Relaxed structures: VRu2Zn

In VRu2Zn at 10 GPa, every Zn atom was replaced by Mg, Cd or Hg. Each began in the structure of VRu2Zn, and the atoms and the lattice relaxed at 10 GPa within its symmetry.

VRu2Zn (Fm-3m), at 10 GPa, relaxed in LDA (VASP):
{"group": "Fm-3m", "cell": {"a": 5.832}, "sites": [["Ru", "8c", 0.25, 0.25, 0.25], ["V", "4a", 0, 0, 0], ["Zn", "4b", 0, 0, 0.5]]}

VRu2Zn (Fm-3m), at 10 GPa, relaxed in SCAN+rVV10 (VASP):
{"group": "Fm-3m", "cell": {"a": 5.866}, "sites": [["Ru", "8c", 0.25, 0.25, 0.25], ["V", "4a", 0, 0, 0], ["Zn", "4b", 0, 0, 0.5]]}

VRu2Zn (Fm-3m), at 10 GPa, relaxed in MS2 (GPAW):
{"group": "Fm-3m", "cell": {"a": 5.881}, "sites": [["Ru", "8c", 0.25, 0.25, 0.25], ["V", "4a", 0, 0, 0], ["Zn", "4b", 0, 0, 0.5]]}

VRu2Zn (Fm-3m), at 10 GPa, relaxed in HISS+SOC (our DFT code):
{"group": "Fm-3m", "cell": {"a": 5.852}, "sites": [["Ru", "8c", 0.25, 0.25, 0.25], ["V", "4a", 0, 0, 0], ["Zn", "4b", 0, 0, 0.5]]}

VRu2Mg (Fm-3m), at 10 GPa, relaxed in r2SCAN (our DFT code):
{"group": "Fm-3m", "cell": {"a": 5.954}, "sites": [["Mg", "4b", 0, 0, 0.5], ["Ru", "8c", 0.25, 0.25, 0.25], ["V", "4a", 0, 0, 0]]}

VRu2Mg (Fm-3m), at 10 GPa, relaxed in PBEsol (GPAW):
{"group": "Fm-3m", "cell": {"a": 5.934}, "sites": [["Mg", "4b", 0, 0, 0.5], ["Ru", "8c", 0.25, 0.25, 0.25], ["V", "4a", 0, 0, 0]]}

VRu2Mg (Fm-3m), at 10 GPa, relaxed in SCAN+rVV10 (VASP):
{"group": "Fm-3m", "cell": {"a": 5.925}, "sites": [["Mg", "4b", 0, 0, 0.5], ["Ru", "8c", 0.25, 0.25, 0.25], ["V", "4a", 0, 0, 0]]}

VRu2Mg (Fm-3m), at 10 GPa, relaxed in MS2 (GPAW):
{"group": "Fm-3m", "cell": {"a": 5.956}, "sites": [["Mg", "4b", 0, 0, 0.5], ["Ru", "8c", 0.25, 0.25, 0.25], ["V", "4a", 0, 0, 0]]}

VRu2Mg (Fm-3m), at 10 GPa, relaxed in HSE06 (our DFT code):
{"group": "Fm-3m", "cell": {"a": 5.926}, "sites": [["Mg", "4b", 0, 0, 0.5], ["Ru", "8c", 0.25, 0.25, 0.25], ["V", "4a", 0, 0, 0]]}

VRu2Mg (Fm-3m), at 10 GPa, relaxed in HISS+SOC (our DFT code):
{"group": "Fm-3m", "cell": {"a": 5.907}, "sites": [["Mg", "4b", 0, 0, 0.5], ["Ru", "8c", 0.25, 0.25, 0.25], ["V", "4a", 0, 0, 0]]}

VRu2Cd (Fm-3m), at 10 GPa, relaxed in r2SCAN (our DFT code):
{"group": "Fm-3m", "cell": {"a": 6.085}, "sites": [["Cd", "4b", 0, 0, 0.5], ["Ru", "8c", 0.25, 0.25, 0.25], ["V", "4a", 0, 0, 0]]}

VRu2Cd (Fm-3m), at 10 GPa, relaxed in PBEsol (GPAW):
{"group": "Fm-3m", "cell": {"a": 6.055}, "sites": [["Cd", "4b", 0, 0, 0.5], ["Ru", "8c", 0.25, 0.25, 0.25], ["V", "4a", 0, 0, 0]]}

VRu2Cd (Fm-3m), at 10 GPa, relaxed in SCAN+rVV10 (VASP):
{"group": "Fm-3m", "cell": {"a": 6.067}, "sites": [["Cd", "4b", 0, 0, 0.5], ["Ru", "8c", 0.25, 0.25, 0.25], ["V", "4a", 0, 0, 0]]}

VRu2Cd (Fm-3m), at 10 GPa, relaxed in MS2 (GPAW):
{"group": "Fm-3m", "cell": {"a": 6.07}, "sites": [["Cd", "4b", 0, 0, 0.5], ["Ru", "8c", 0.25, 0.25, 0.25], ["V", "4a", 0, 0, 0]]}

VRu2Cd (Fm-3m), at 10 GPa, relaxed in HSE06 (our DFT code):
{"group": "Fm-3m", "cell": {"a": 6.061}, "sites": [["Cd", "4b", 0, 0, 0.5], ["Ru", "8c", 0.25, 0.25, 0.25], ["V", "4a", 0, 0, 0]]}

VRu2Cd (Fm-3m), at 10 GPa, relaxed in HISS+SOC (our DFT code):
{"group": "Fm-3m", "cell": {"a": 6.042}, "sites": [["Cd", "4b", 0, 0, 0.5], ["Ru", "8c", 0.25, 0.25, 0.25], ["V", "4a", 0, 0, 0]]}

VRu2Hg (Fm-3m), at 10 GPa, relaxed in r2SCAN (our DFT code):
{"group": "Fm-3m", "cell": {"a": 6.124}, "sites": [["Hg", "4b", 0, 0, 0.5], ["Ru", "8c", 0.25, 0.25, 0.25], ["V", "4a", 0, 0, 0]]}

VRu2Hg (Fm-3m), at 10 GPa, relaxed in PBEsol (GPAW):
{"group": "Fm-3m", "cell": {"a": 6.103}, "sites": [["Hg", "4b", 0, 0, 0.5], ["Ru", "8c", 0.25, 0.25, 0.25], ["V", "4a", 0, 0, 0]]}

VRu2Hg (Fm-3m), at 10 GPa, relaxed in LDA (VASP):
{"group": "Fm-3m", "cell": {"a": 6.071}, "sites": [["Hg", "4b", 0, 0, 0.5], ["Ru", "8c", 0.25, 0.25, 0.25], ["V", "4a", 0, 0, 0]]}

VRu2Hg (Fm-3m), at 10 GPa, relaxed in SCAN+rVV10 (VASP):
{"group": "Fm-3m", "cell": {"a": 6.098}, "sites": [["Hg", "4b", 0, 0, 0.5], ["Ru", "8c", 0.25, 0.25, 0.25], ["V", "4a", 0, 0, 0]]}

VRu2Hg (Fm-3m), at 10 GPa, relaxed in MS2 (GPAW):
{"group": "Fm-3m", "cell": {"a": 6.113}, "sites": [["Hg", "4b", 0, 0, 0.5], ["Ru", "8c", 0.25, 0.25, 0.25], ["V", "4a", 0, 0, 0]]}

VRu2Hg (Fm-3m), at 10 GPa, relaxed in HSE06 (our DFT code):
{"group": "Fm-3m", "cell": {"a": 6.099}, "sites": [["Hg", "4b", 0, 0, 0.5], ["Ru", "8c", 0.25, 0.25, 0.25], ["V", "4a", 0, 0, 0]]}

VRu2Hg (Fm-3m), at 10 GPa, relaxed in HISS+SOC (our DFT code):
{"group": "Fm-3m", "cell": {"a": 6.076}, "sites": [["Hg", "4b", 0, 0, 0.5], ["Ru", "8c", 0.25, 0.25, 0.25], ["V", "4a", 0, 0, 0]]}
